Relaxed structures: MoReTe4

Hydrostatic pressure was applied to MoReTe4. The atoms and the lattice relaxed at each pressure.

MoReTe4 (P-6m2), at 1 GPa, spin-polarized, relaxed in rVV10:
{"group": "P-6m2", "cell": {"a": 3.638, "c": 13.683}, "sites": [["Mo", "1e", "2/3", "1/3", 0], ["Re", "1d", "1/3", "2/3", 0.5], ["Te", "2h", "1/3", "2/3", 0.1319], ["Te", "2i", "2/3", "1/3", 0.3733]]}

MoReTe4 (P-6m2), at 2 GPa, spin-polarized, relaxed in rVV10:
{"group": "P-6m2", "cell": {"a": 3.615, "c": 13.565}, "sites": [["Mo", "1e", "2/3", "1/3", 0], ["Re", "1d", "1/3", "2/3", 0.5], ["Te", "2h", "1/3", "2/3", 0.1334], ["Te", "2i", "2/3", "1/3", 0.3715]]}

MoReTe4 (P-6m2), at 3 GPa, spin-polarized, relaxed in rVV10:
{"group": "P-6m2", "cell": {"a": 3.593, "c": 13.457}, "sites": [["Mo", "1e", "2/3", "1/3", 0], ["Re", "1d", "1/3", "2/3", 0.5], ["Te", "2h", "1/3", "2/3", 0.1347], ["Te", "2i", "2/3", "1/3", 0.3698]]}

MoReTe4 (P-6m2), at 4 GPa, relaxed in rVV10:
{"group": "P-6m2", "cell": {"a": 3.57, "c": 13.385}, "sites": [["Mo", "1e", "2/3", "1/3", 0], ["Re", "1d", "1/3", "2/3", 0.5], ["Te", "2h", "1/3", "2/3", 0.1358], ["Te", "2i", "2/3", "1/3", 0.3684]]}
